Relaxed structures: KCu4Se3

One point defect at a time was put into KCu4Se3: K vacancy; Cu vacancy; N interstitial. The perfect cell has 32 atoms. Its lattice was held, and the atoms relaxed.

A neutral K vacancy in KCu4Se3 (P4/mmm), 32-atom cell, relaxed in r2SCAN (VASP):
{"group": "I4/mmm", "cell": {"a": 7.941, "c": 19.728}, "sites": [["Cu", "16n", 0, 0.2474, 0.1694], ["Cu", "16n", 0, 0.2515, 0.3312], ["K", "2a", 0, 0, 0], ["K", "4c", 0, 0.5, 0], ["Se", "4d", 0, 0.5, 0.25], ["Se", "4e", 0, 0, 0.2515], ["Se", "16m", 0.2498, 0.2498, 0.1005]]}

A neutral K vacancy in KCu4Se3 (P4/mmm), 32-atom cell, relaxed in PBEsol (VASP):
{"group": "I4/mmm", "cell": {"a": 7.864, "c": 19.459}, "sites": [["Cu", "16n", 0, 0.2477, 0.1685], ["Cu", "16n", 0, 0.2513, 0.3311], ["K", "2a", 0, 0, 0], ["K", "4c", 0, 0.5, 0], ["Se", "4d", 0, 0.5, 0.25], ["Se", "4e", 0, 0, 0.251], ["Se", "16m", 0.2494, 0.2494, 0.4013]]}

A neutral Cu vacancy in KCu4Se3 (P4/mmm), 32-atom cell, relaxed in r2SCAN (VASP):
{"group": "Imm2", "cell": {"a": 7.941, "b": 7.941, "c": 19.728}, "sites": [["Cu", "2a", 0, 0, 0.4221], ["Cu", "2a", 0, 0, 0.5763], ["Cu", "2a", 0, 0, 0.921], ["Cu", "2b", 0, 0.5, 0.0896], ["Cu", "2b", 0, 0.5, 0.4285], ["Cu", "2b", 0, 0.5, 0.5764], ["Cu", "2b", 0, 0.5, 0.9168], ["Cu", "8e", 0.2431, 0.2433, 0.08], ["Cu", "8e", 0.2479, 0.2504, 0.9201], ["K", "4c", 0.2448, 0.5, 0.2477], ["K", "4c", 0.2479, 0, 0.2486], ["Se", "4c", 0.2441, 0, 0.0006], ["Se", "4c", 0.2449, 0.5, 0.0003], ["Se", "4d", 0, 0.2418, 0.1492], ["Se", "4d", 0, 0.2477, 0.8489], ["Se", "4d", 0, 0.2495, 0.6462], ["Se", "4d", 0, 0.2521, 0.3526]]}

A neutral Cu vacancy in KCu4Se3 (P4/mmm), 32-atom cell, relaxed in PBEsol (VASP):
{"group": "Imm2", "cell": {"a": 7.864, "b": 7.864, "c": 19.459}, "sites": [["Cu", "2a", 0, 0, 0.0914], ["Cu", "2a", 0, 0, 0.4301], ["Cu", "2a", 0, 0, 0.5765], ["Cu", "2a", 0, 0, 0.9146], ["Cu", "2b", 0, 0.5, 0.423], ["Cu", "2b", 0, 0.5, 0.5748], ["Cu", "2b", 0, 0.5, 0.9205], ["Cu", "8e", 0.2444, 0.2512, 0.0797], ["Cu", "8e", 0.2467, 0.2524, 0.9203], ["K", "4c", 0.2435, 0, 0.2473], ["K", "4c", 0.248, 0.5, 0.2492], ["Se", "4c", 0.2412, 0.5, 0.0019], ["Se", "4c", 0.2419, 0, 0.9997], ["Se", "4d", 0, 0.2474, 0.3523], ["Se", "4d", 0, 0.2512, 0.6473], ["Se", "4d", 0, 0.2533, 0.8468], ["Se", "4d", 0, 0.2624, 0.1497]]}

A neutral N interstitial in KCu4Se3 (P4/mmm), 32-atom cell, relaxed in r2SCAN (VASP):
33
Lattice="0 7.9405 0 -7.9405 0 0 3.9703 3.9703 9.864" pbc="T T T"
Se -6.032 1.906 0.004
Se -2.034 1.921 0.004
N -6.677 5.208 0.004
Se -2.039 5.862 0.004
Se -5.374 6.512 0.004
Cu -4.021 1.893 1.539
Cu -5.987 4.018 1.469
Cu 0.08 5.905 1.467
Cu -2.06 7.874 1.537
Cu -0.094 1.886 1.645
Cu -2.065 3.864 1.645
Cu -3.858 5.908 1.807
Cu -5.984 8.031 1.804
Se -0.044 3.907 2.945
Se -4.104 3.871 2.971
Se -0.081 7.786 2.968
Se -3.94 7.952 3.102
K -2.051 5.87 4.936
K 1.96 5.911 4.929
K 1.919 9.84 4.936
K -2.01 9.881 4.944
Se 0.03 3.981 6.77
Se -4.051 3.816 6.904
Se -0.134 7.841 6.902
Se -4.014 7.877 6.927
Cu -2.013 4.061 8.068
Cu 0.112 9.879 8.065
Cu -4.064 5.857 8.228
Cu 1.905 7.834 8.227
Cu 1.911 3.904 8.336
Cu -0.051 5.864 8.333
Cu -2.017 7.988 8.404
Cu -3.89 9.875 8.406

A neutral N interstitial in KCu4Se3 (P4/mmm), 32-atom cell, relaxed in PBEsol (VASP):
33
Lattice="0 7.8643 0 -7.8643 0 0 3.9321 3.9321 9.7295" pbc="T T T"
Se -6.014 1.864 0.004
Se -1.967 1.944 0.004
N -6.617 5.156 0.004
Se -2.053 5.761 0.004
Se -5.309 6.468 0.004
Cu -5.936 3.968 1.446
Cu 0.054 5.842 1.44
Cu -3.983 1.884 1.461
Cu -2.028 7.791 1.461
Cu -0.078 1.879 1.676
Cu -2.034 3.834 1.675
Cu -3.83 5.851 1.818
Cu -5.925 7.951 1.818
Se -4.077 3.809 2.953
Se -0.03 3.885 2.963
Se -0.102 7.699 2.952
Se -3.873 7.903 3.063
K 1.954 5.866 4.848
K -2.041 5.804 4.869
K 1.891 9.736 4.869
K -1.979 9.798 4.889
Se 0.059 3.971 6.674
Se -4.035 3.767 6.786
Se -0.145 7.742 6.784
Se -3.962 7.817 6.775
Cu -1.993 4.019 7.92
Cu 0.102 9.783 7.92
Cu -4.01 5.811 8.061
Cu 1.898 7.766 8.062
Cu 1.904 3.859 8.277
Cu -0.051 5.816 8.277
Cu -2.004 7.9 8.291
Cu -3.878 9.774 8.298
